Relaxed structures: Ir2B3

A uniaxial stress strained Ir2B3 along [001]. Positive strain is tensile. The atoms and the rest of the lattice relaxed, so that the only stress is the imposed one.

Ir2B3 (C2/m), relaxed in r2SCAN (VASP):
{"group": "C2/m", "cell": {"a": 10.435, "b": 3.165, "c": 6.142, "beta": 90.33}, "sites": [["B", "4i", 0.0581, 0.5, 0.3831], ["B", "4i", 0.1737, 0, 0.4753], ["B", "4i", 0.2367, 0.5, 0.0684], ["Ir", "4i", 0.1015, 0, 0.1469], ["Ir", "4i", 0.1409, 0.5, 0.7019]]}

Ir2B3 (C2/m), -1.5% uniaxial strain along [001], relaxed in r2SCAN (VASP):
{"group": "C2/m", "cell": {"a": 10.473, "b": 3.188, "c": 6.05, "beta": 90.29}, "sites": [["B", "4i", 0.0576, 0.5, 0.3815], ["B", "4i", 0.1733, 0, 0.4762], ["B", "4i", 0.2364, 0.5, 0.0712], ["Ir", "4i", 0.1019, 0, 0.1438], ["Ir", "4i", 0.1412, 0.5, 0.7038]]}

Ir2B3 (C2/m), -1.5% uniaxial strain along [001], relaxed in PBE (VASP):
{"group": "C2/m", "cell": {"a": 10.493, "b": 3.181, "c": 6.096, "beta": 90.12}, "sites": [["B", "4i", 0.0583, 0.5, 0.383], ["B", "4i", 0.174, 0, 0.4759], ["B", "4i", 0.2383, 0.5, 0.0751], ["Ir", "4i", 0.102, 0, 0.1454], ["Ir", "4i", 0.1407, 0.5, 0.7043]]}

Ir2B3 (C2/m), -0.75% uniaxial strain along [001], relaxed in r2SCAN (VASP):
{"group": "C2/m", "cell": {"a": 10.455, "b": 3.176, "c": 6.096, "beta": 90.33}, "sites": [["B", "4i", 0.0579, 0.5, 0.3823], ["B", "4i", 0.1734, 0, 0.4757], ["B", "4i", 0.2366, 0.5, 0.07], ["Ir", "4i", 0.1018, 0, 0.1452], ["Ir", "4i", 0.1411, 0.5, 0.7029]]}

Ir2B3 (C2/m), -0.75% uniaxial strain along [001], relaxed in PBE (VASP):
{"group": "C2/m", "cell": {"a": 10.476, "b": 3.168, "c": 6.143, "beta": 90.17}, "sites": [["B", "4i", 0.0586, 0.5, 0.3838], ["B", "4i", 0.1742, 0, 0.4753], ["B", "4i", 0.2386, 0.5, 0.0741], ["Ir", "4i", 0.1019, 0, 0.1468], ["Ir", "4i", 0.1406, 0.5, 0.7034]]}

Ir2B3 (C2/m), +0.75% uniaxial strain along [001], relaxed in r2SCAN (VASP):
{"group": "C2/m", "cell": {"a": 10.42, "b": 3.152, "c": 6.188, "beta": 90.42}, "sites": [["B", "4i", 0.0583, 0.5, 0.3839], ["B", "4i", 0.1739, 0, 0.4747], ["B", "4i", 0.2369, 0.5, 0.0674], ["Ir", "4i", 0.1014, 0, 0.1483], ["Ir", "4i", 0.1408, 0.5, 0.7008]]}

Ir2B3 (C2/m), +0.75% uniaxial strain along [001], relaxed in PBE (VASP):
{"group": "C2/m", "cell": {"a": 10.457, "b": 3.136, "c": 6.236, "beta": 90.37}, "sites": [["B", "4i", 0.0588, 0.5, 0.3855], ["B", "4i", 0.1745, 0, 0.4739], ["B", "4i", 0.2395, 0.5, 0.0722], ["Ir", "4i", 0.1017, 0, 0.1495], ["Ir", "4i", 0.1405, 0.5, 0.7013]]}

Ir2B3 (C2/m), +1.5% uniaxial strain along [001], relaxed in r2SCAN (VASP):
{"group": "C2/m", "cell": {"a": 10.416, "b": 3.133, "c": 6.234, "beta": 90.61}, "sites": [["B", "4i", 0.0583, 0.5, 0.3849], ["B", "4i", 0.1739, 0, 0.474], ["B", "4i", 0.2377, 0.5, 0.0676], ["Ir", "4i", 0.1017, 0, 0.1496], ["Ir", "4i", 0.141, 0.5, 0.6999]]}

Ir2B3 (C2/m), +1.5% uniaxial strain along [001], relaxed in PBE (VASP):
{"group": "C2/m", "cell": {"a": 10.453, "b": 3.118, "c": 6.282, "beta": 90.5}, "sites": [["B", "4i", 0.0588, 0.5, 0.3864], ["B", "4i", 0.1746, 0, 0.4731], ["B", "4i", 0.24, 0.5, 0.0716], ["Ir", "4i", 0.1019, 0, 0.1508], ["Ir", "4i", 0.1406, 0.5, 0.7002]]}

Ir2B3 (C2/m), +1.5% uniaxial strain along [001], other dimensions held, relaxed in r2SCAN (VASP):
{"group": "C2/m", "cell": {"a": 10.435, "b": 3.165, "c": 6.234, "beta": 90.35}, "sites": [["B", "4i", 0.0584, 0.5, 0.384], ["B", "4i", 0.1739, 0, 0.4746], ["B", "4i", 0.2361, 0.5, 0.0648], ["Ir", "4i", 0.1019, 0, 0.1493], ["Ir", "4i", 0.1406, 0.5, 0.6987]]}

Ir2B3 (C2/m), +1.5% uniaxial strain along [001], other dimensions held, relaxed in PBE (VASP):
{"group": "C2/m", "cell": {"a": 10.461, "b": 3.154, "c": 6.282, "beta": 90.24}, "sites": [["B", "4i", 0.059, 0.5, 0.3856], ["B", "4i", 0.1744, 0, 0.474], ["B", "4i", 0.2388, 0.5, 0.0698], ["Ir", "4i", 0.1022, 0, 0.1507], ["Ir", "4i", 0.1403, 0.5, 0.6994]]}
